Relaxed structures: MoCoNi2Si5

Biaxial strain was applied to MoCoNi2Si5 in the (100) plane. Positive strain is tensile. Indices refer to the conventional cell of the ordered crystal (Imm2). On the tetragonal axes of the simpler crystal in which Co and Ni aren't told apart, (100) is of the type {100}. The atoms and the rest of the lattice relaxed, so that the only stress is the imposed one.

MoCoNi2Si5 (Imm2), relaxed in PBEsol (VASP):
{"group": "Imm2", "cell": {"a": 3.788, "b": 3.791, "c": 16.62}, "sites": [["Co", "2a", 0, 0, 0.9949], ["Mo", "2b", 0, 0.5, 0.5811], ["Ni", "2a", 0, 0, 0.3332], ["Ni", "2a", 0, 0, 0.673], ["Si", "2b", 0, 0.5, 0.0818], ["Si", "2b", 0, 0.5, 0.2557], ["Si", "2b", 0, 0.5, 0.4172], ["Si", "2b", 0, 0.5, 0.7496], ["Si", "2b", 0, 0.5, 0.9135]]}

MoCoNi2Si5 (Imm2), -2% biaxial strain in the (100) plane, relaxed in r2SCAN (VASP):
{"group": "Imm2", "cell": {"a": 3.713, "b": 3.85, "c": 16.344}, "sites": [["Co", "2a", 0, 0, 0.0056], ["Mo", "2b", 0, 0.5, 0.9198], ["Ni", "2a", 0, 0, 0.326], ["Ni", "2a", 0, 0, 0.6671], ["Si", "2b", 0, 0.5, 0.0827], ["Si", "2b", 0, 0.5, 0.2463], ["Si", "2b", 0, 0.5, 0.4167], ["Si", "2b", 0, 0.5, 0.588], ["Si", "2b", 0, 0.5, 0.7479]]}

MoCoNi2Si5 (Imm2), -2% biaxial strain in the (100) plane, relaxed in PBEsol (VASP):
{"group": "Imm2", "cell": {"a": 3.715, "b": 3.85, "c": 16.289}, "sites": [["Co", "2a", 0, 0, 0.0051], ["Mo", "2b", 0, 0.5, 0.9198], ["Ni", "2a", 0, 0, 0.3265], ["Ni", "2a", 0, 0, 0.667], ["Si", "2b", 0, 0.5, 0.0822], ["Si", "2b", 0, 0.5, 0.2464], ["Si", "2b", 0, 0.5, 0.4167], ["Si", "2b", 0, 0.5, 0.5878], ["Si", "2b", 0, 0.5, 0.7484]]}

MoCoNi2Si5 (Imm2), -1% biaxial strain in the (100) plane, relaxed in r2SCAN (VASP):
{"group": "Imm2", "cell": {"a": 3.751, "b": 3.82, "c": 16.511}, "sites": [["Co", "2a", 0, 0, 0.0057], ["Mo", "2b", 0, 0.5, 0.9194], ["Ni", "2a", 0, 0, 0.3261], ["Ni", "2a", 0, 0, 0.667], ["Si", "2b", 0, 0.5, 0.0829], ["Si", "2b", 0, 0.5, 0.2452], ["Si", "2b", 0, 0.5, 0.4175], ["Si", "2b", 0, 0.5, 0.5873], ["Si", "2b", 0, 0.5, 0.7489]]}

MoCoNi2Si5 (Imm2), -1% biaxial strain in the (100) plane, relaxed in PBEsol (VASP):
{"group": "Imm2", "cell": {"a": 3.753, "b": 3.819, "c": 16.455}, "sites": [["Co", "2b", 0, 0.5, 0.0051], ["Mo", "2a", 0, 0, 0.9194], ["Ni", "2b", 0, 0.5, 0.3268], ["Ni", "2b", 0, 0.5, 0.6669], ["Si", "2a", 0, 0, 0.0825], ["Si", "2a", 0, 0, 0.2453], ["Si", "2a", 0, 0, 0.4174], ["Si", "2a", 0, 0, 0.5872], ["Si", "2a", 0, 0, 0.7494]]}

MoCoNi2Si5 (Imm2), +1% biaxial strain in the (100) plane, relaxed in r2SCAN (VASP):
{"group": "Imm2", "cell": {"a": 3.762, "b": 3.827, "c": 16.844}, "sites": [["Co", "2b", 0, 0.5, 0.9942], ["Mo", "2a", 0, 0, 0.5816], ["Ni", "2b", 0, 0.5, 0.3332], ["Ni", "2b", 0, 0.5, 0.6736], ["Si", "2a", 0, 0, 0.0808], ["Si", "2a", 0, 0, 0.2569], ["Si", "2a", 0, 0, 0.4165], ["Si", "2a", 0, 0, 0.7492], ["Si", "2a", 0, 0, 0.914]]}

MoCoNi2Si5 (Imm2), +1% biaxial strain in the (100) plane, relaxed in PBEsol (VASP):
{"group": "Imm2", "cell": {"a": 3.759, "b": 3.828, "c": 16.788}, "sites": [["Co", "2a", 0, 0, 0.9949], ["Mo", "2b", 0, 0.5, 0.5815], ["Ni", "2a", 0, 0, 0.3333], ["Ni", "2a", 0, 0, 0.6728], ["Si", "2b", 0, 0.5, 0.0812], ["Si", "2b", 0, 0.5, 0.2567], ["Si", "2b", 0, 0.5, 0.4169], ["Si", "2b", 0, 0.5, 0.7485], ["Si", "2b", 0, 0.5, 0.9142]]}

MoCoNi2Si5 (Imm2), +2% biaxial strain in the (100) plane, relaxed in r2SCAN (VASP):
{"group": "Imm2", "cell": {"a": 3.734, "b": 3.865, "c": 17.011}, "sites": [["Co", "2a", 0, 0, 0.9942], ["Mo", "2b", 0, 0.5, 0.582], ["Ni", "2a", 0, 0, 0.3333], ["Ni", "2a", 0, 0, 0.6734], ["Si", "2b", 0, 0.5, 0.0801], ["Si", "2b", 0, 0.5, 0.2579], ["Si", "2b", 0, 0.5, 0.4162], ["Si", "2b", 0, 0.5, 0.7482], ["Si", "2b", 0, 0.5, 0.9147]]}

MoCoNi2Si5 (Imm2), +2% biaxial strain in the (100) plane, relaxed in PBEsol (VASP):
{"group": "Imm2", "cell": {"a": 3.729, "b": 3.866, "c": 16.954}, "sites": [["Co", "2a", 0, 0, 0.995], ["Mo", "2b", 0, 0.5, 0.582], ["Ni", "2a", 0, 0, 0.3334], ["Ni", "2a", 0, 0, 0.6725], ["Si", "2b", 0, 0.5, 0.0806], ["Si", "2b", 0, 0.5, 0.2577], ["Si", "2b", 0, 0.5, 0.4165], ["Si", "2b", 0, 0.5, 0.7474], ["Si", "2b", 0, 0.5, 0.9149]]}

MoCoNi2Si5 (Imm2), +2% biaxial strain in the (100) plane, other dimensions held, relaxed in r2SCAN (VASP):
{"group": "Imm2", "cell": {"a": 3.79, "b": 3.865, "c": 17.011}, "sites": [["Co", "2a", 0, 0, 0.9946], ["Mo", "2b", 0, 0.5, 0.5815], ["Ni", "2a", 0, 0, 0.3334], ["Ni", "2a", 0, 0, 0.6732], ["Si", "2b", 0, 0.5, 0.0805], ["Si", "2b", 0, 0.5, 0.2573], ["Si", "2b", 0, 0.5, 0.4168], ["Si", "2b", 0, 0.5, 0.7487], ["Si", "2b", 0, 0.5, 0.914]]}

MoCoNi2Si5 (Imm2), +2% biaxial strain in the (100) plane, other dimensions held, relaxed in PBEsol (VASP):
{"group": "Imm2", "cell": {"a": 3.788, "b": 3.866, "c": 16.954}, "sites": [["Co", "2a", 0, 0, 0.9954], ["Mo", "2b", 0, 0.5, 0.5814], ["Ni", "2a", 0, 0, 0.3335], ["Ni", "2a", 0, 0, 0.6723], ["Si", "2b", 0, 0.5, 0.081], ["Si", "2b", 0, 0.5, 0.257], ["Si", "2b", 0, 0.5, 0.4172], ["Si", "2b", 0, 0.5, 0.748], ["Si", "2b", 0, 0.5, 0.9142]]}
